Relaxed structures: HfZr2TiO8

Hydrostatic pressure was applied to HfZr2TiO8. The atoms and the lattice relaxed at each pressure.

HfZr2TiO8 (Pmm2), unstable to distortion according to a learned potential, relaxed in LDA (GPAW):
{"group": "Pmm2", "cell": {"a": 3.493, "b": 6.992, "c": 5.096}, "sites": [["Hf", "1a", 0, 0, 0.9933], ["O", "1c", 0.5, 0, 0.2883], ["O", "1c", 0.5, 0, 0.7901], ["O", "1d", 0.5, 0.5, 0.3139], ["O", "1d", 0.5, 0.5, 0.8332], ["O", "2g", 0, 0.2523, 0.699], ["O", "2g", 0, 0.2599, 0.1879], ["Ti", "1b", 0, 0.5, 0.0078], ["Zr", "2h", 0.5, 0.251, 0.4998]]}

HfZr2TiO8 (Pmm2), at 2.5 GPa, relaxed in LDA (GPAW):
{"group": "Pmm2", "cell": {"a": 3.484, "b": 6.968, "c": 5.064}, "sites": [["Hf", "1a", 0, 0, 0.9939], ["O", "1c", 0.5, 0, 0.2873], ["O", "1c", 0.5, 0, 0.7884], ["O", "1d", 0.5, 0.5, 0.3096], ["O", "1d", 0.5, 0.5, 0.8296], ["O", "2g", 0, 0.2533, 0.7016], ["O", "2g", 0, 0.2598, 0.1904], ["Ti", "1b", 0, 0.5, 0.007], ["Zr", "2h", 0.5, 0.2516, 0.5]]}

HfZr2TiO8 (Pmm2), at 5 GPa, relaxed in LDA (GPAW):
{"group": "Pmm2", "cell": {"a": 3.474, "b": 6.947, "c": 5.037}, "sites": [["Hf", "1a", 0, 0, 0.9944], ["O", "1c", 0.5, 0, 0.2862], ["O", "1c", 0.5, 0, 0.7868], ["O", "1d", 0.5, 0.5, 0.306], ["O", "1d", 0.5, 0.5, 0.8268], ["O", "2g", 0, 0.2543, 0.7038], ["O", "2g", 0, 0.2596, 0.1927], ["Ti", "1b", 0, 0.5, 0.0066], ["Zr", "2h", 0.5, 0.252, 0.5001]]}

HfZr2TiO8 (Pmm2), at 10 GPa, relaxed in LDA (GPAW):
{"group": "Pmm2", "cell": {"a": 3.456, "b": 6.906, "c": 4.987}, "sites": [["Hf", "1a", 0, 0, 0.9952], ["O", "1c", 0.5, 0, 0.2841], ["O", "1c", 0.5, 0, 0.7838], ["O", "1d", 0.5, 0.5, 0.2996], ["O", "1d", 0.5, 0.5, 0.8216], ["O", "2g", 0, 0.2556, 0.708], ["O", "2g", 0, 0.2594, 0.1968], ["Ti", "1b", 0, 0.5, 0.0057], ["Zr", "2h", 0.5, 0.2527, 0.5002]]}
